Relaxed structures: Zr2N2O

Films of Zr2N2O were cut with (001) or (100) faces. Each has the bulk's composition, and bare surfaces. Indices refer to the conventional cell of the ordered crystal (C2/m). The in-plane lattice was held at the bulk's, and all atoms relaxed.

The (001) surface of Zr2N2O (C2/m), 13.4 Å film, relaxed in r2SCAN (VASP):
25
Lattice="3.2975 0 0 -1.6488 6.8429 0 0 0 26.0252" pbc="T T F"
Zr 1.649 0.752 6.488
N 0 1.553 7.24
N 0 5.921 7.416
O 1.649 3.581 8.256
Zr 1.649 5.638 8.747
Zr 0 2.698 9.182
N 0 0.573 10.033
O 0 4.854 9.999
N 1.649 2.782 10.81
Zr 1.649 0.753 11.351
Zr 0 3.882 12.03
N 0 5.908 12.642
O 0 1.482 13.013
N 1.649 3.898 13.383
Zr 1.649 5.924 13.996
Zr 1.649 2.21 14.674
N 1.649 0.181 15.216
N 0 2.39 15.992
O 1.649 4.953 16.026
Zr 0 0.265 16.844
Zr 0 4.168 17.278
O 0 6.225 17.769
N 1.649 3.885 18.609
N 0 1.41 18.785
Zr 1.649 2.211 19.537

The (001) surface of Zr2N2O (C2/m), 13.4 Å film, relaxed in PBEsol (VASP):
25
Lattice="3.2816 0 0 -1.6408 6.7812 0 0 0 26.0252" pbc="T T F"
Zr 1.641 0.715 6.509
N 0 1.466 7.317
N 0 5.814 7.41
O 1.641 3.537 8.263
Zr 1.641 5.606 8.744
Zr 0 2.672 9.201
O 0 4.82 10.008
N 0 0.571 10.051
N 1.641 2.766 10.82
Zr 1.641 0.741 11.36
Zr 0 3.845 12.025
N 0 5.856 12.651
O 0 1.468 13.013
N 1.641 3.862 13.374
Zr 1.641 5.872 14.001
Zr 1.641 2.196 14.665
N 1.641 0.17 15.206
N 0 2.365 15.974
O 1.641 4.898 16.018
Zr 0 0.265 16.825
Zr 0 4.111 17.281
O 0 6.181 17.762
N 1.641 3.904 18.616
N 0 1.47 18.708
Zr 1.641 2.221 19.516

The (100) surface of Zr2N2O (C2/m), 15.6 Å film, relaxed in r2SCAN (VASP):
35
Lattice="3.2975 0 0 0 8.2373 0 0 0 27.2604" pbc="T T F"
N 1.649 1.676 6.517
Zr 0 0.502 6.607
O 1.649 7.029 6.677
Zr 0 5.485 7.344
N 1.649 4.301 7.488
Zr 1.649 2.497 8.537
N 0 0.865 8.613
N 0 6.375 9.181
Zr 1.649 7.707 9.578
O 0 3.362 9.746
O 1.649 1.176 10.876
Zr 0 5.173 10.974
N 1.649 6.487 11.29
Zr 0 2.208 11.892
N 1.649 3.753 11.934
N 0 0.468 13.177
Zr 1.649 7.454 13.207
O 0 5.796 13.63
N 0 2.886 14.083
Zr 1.649 4.137 14.053
N 1.649 7.839 15.327
Zr 0 1.146 15.368
N 1.649 5.104 15.971
Zr 0 6.418 16.286
O 1.649 2.178 16.384
O 0 8.23 17.515
Zr 1.649 3.885 17.682
N 0 5.216 18.079
N 0 2.489 18.647
Zr 1.649 0.857 18.723
N 1.649 7.29 19.772
Zr 0 6.106 19.916
O 1.649 4.562 20.584
N 1.649 1.678 20.744
Zr 0 2.852 20.654

The (100) surface of Zr2N2O (C2/m), 15.6 Å film, relaxed in PBEsol (VASP):
35
Lattice="3.2816 0 0 0 8.1967 0 0 0 27.2604" pbc="T T F"
N 1.641 1.659 6.588
Zr 0 0.48 6.681
O 1.641 6.985 6.739
Zr 0 5.45 7.401
N 1.641 4.264 7.539
Zr 1.641 2.472 8.592
N 0 0.851 8.676
N 0 6.336 9.225
Zr 1.641 7.663 9.615
O 0 3.333 9.79
O 1.641 1.16 10.911
Zr 0 5.141 11.007
N 1.641 6.448 11.314
Zr 0 2.2 11.911
N 1.641 3.735 11.941
N 0 0.468 13.193
Zr 1.641 7.418 13.209
O 0 5.767 13.63
N 0 2.869 14.068
Zr 1.641 4.116 14.051
Zr 0 1.138 15.35
N 1.641 7.799 15.319
N 1.641 5.086 15.947
O 1.641 2.178 16.349
Zr 0 6.393 16.253
O 0 0.004 17.47
Zr 1.641 3.871 17.646
N 0 5.199 18.035
N 0 2.487 18.585
Zr 1.641 0.866 18.669
N 1.641 7.27 19.722
Zr 0 6.084 19.859
O 1.641 4.549 20.521
Zr 0 2.857 20.579
N 1.641 1.679 20.672
